Relaxed structures: MoPd2

In MoPd2, every Pd atom was replaced by Cu, Zn, Ag or Au. Each began in the structure of MoPd2, and the atoms and the lattice relaxed within its symmetry.

MoPd2 (Cmcm), relaxed in r2SCAN (VASP):
{"group": "Cmcm", "cell": {"a": 8.275, "b": 4.835, "c": 4.467}, "sites": [["Mo", "4c", 0, 0.1688, 0.25], ["Pd", "8g", 0.1668, 0.3313, 0.75]]}

MoPd2 (Cmcm), relaxed in PBEsol (VASP):
{"group": "Cmcm", "cell": {"a": 8.213, "b": 4.79, "c": 4.439}, "sites": [["Mo", "4c", 0, 0.1713, 0.25], ["Pd", "8g", 0.1666, 0.33, 0.75]]}

MoPd2 (Cmcm), relaxed in N12 (VASP):
{"group": "Cmcm", "cell": {"a": 8.246, "b": 4.824, "c": 4.446}, "sites": [["Mo", "4c", 0, 0.1672, 0.25], ["Pd", "8g", 0.1667, 0.3321, 0.75]]}

MoZn2 (Cmcm), relaxed in PBEsol (VASP):
{"group": "Cmcm", "cell": {"a": 9.587, "b": 4.3, "c": 4.163}, "sites": [["Mo", "4c", 0, 0.1749, 0.75], ["Zn", "8g", 0.1755, 0.3231, 0.25]]}

MoZn2 (Cmcm), relaxed in N12 (VASP):
{"group": "Cmcm", "cell": {"a": 9.674, "b": 4.323, "c": 4.168}, "sites": [["Mo", "4c", 0, 0.1725, 0.75], ["Zn", "8g", 0.1737, 0.3238, 0.25]]}

MoAg2 (Cmcm), unstable to distortion according to a learned potential, relaxed in PBEsol (VASP):
{"group": "Cmcm", "cell": {"a": 8.512, "b": 5.079, "c": 4.501}, "sites": [["Ag", "8g", 0.1669, 0.3485, 0.75], ["Mo", "4c", 0, 0.1292, 0.25]]}

MoAg2 (Cmcm), unstable to distortion according to a learned potential, relaxed in N12 (VASP):
{"group": "Cmcm", "cell": {"a": 8.613, "b": 5.158, "c": 4.479}, "sites": [["Ag", "8g", 0.1673, 0.3468, 0.75], ["Mo", "4c", 0, 0.1268, 0.25]]}

MoAu2 (Cmcm), relaxed in PBEsol (VASP):
{"group": "Cmcm", "cell": {"a": 8.466, "b": 4.954, "c": 4.662}, "sites": [["Au", "8g", 0.164, 0.3393, 0.75], ["Mo", "4c", 0, 0.1402, 0.25]]}

MoAu2 (Cmcm), relaxed in N12 (VASP):
{"group": "Cmcm", "cell": {"a": 8.524, "b": 5.001, "c": 4.663}, "sites": [["Au", "8g", 0.1643, 0.3401, 0.75], ["Mo", "4c", 0, 0.1369, 0.25]]}

MoAu2 (Cmcm), held on the lattice of MoPd2, relaxed in r2SCAN (VASP):
{"group": "Cmcm", "cell": {"a": 8.276, "b": 4.835, "c": 4.467}, "sites": [["Au", "8g", 0.1644, 0.3385, 0.75], ["Mo", "4c", 0, 0.1451, 0.25]]}

MoAu2 (Cmcm), held on the lattice of MoPd2, relaxed in PBEsol (VASP):
{"group": "Cmcm", "cell": {"a": 8.213, "b": 4.79, "c": 4.439}, "sites": [["Au", "8g", 0.1644, 0.337, 0.75], ["Mo", "4c", 0, 0.1487, 0.25]]}

MoAu2 (Cmcm), held on the lattice of MoPd2, relaxed in N12 (VASP):
{"group": "Cmcm", "cell": {"a": 8.247, "b": 4.823, "c": 4.446}, "sites": [["Au", "8g", 0.1647, 0.3391, 0.75], ["Mo", "4c", 0, 0.1447, 0.25]]}
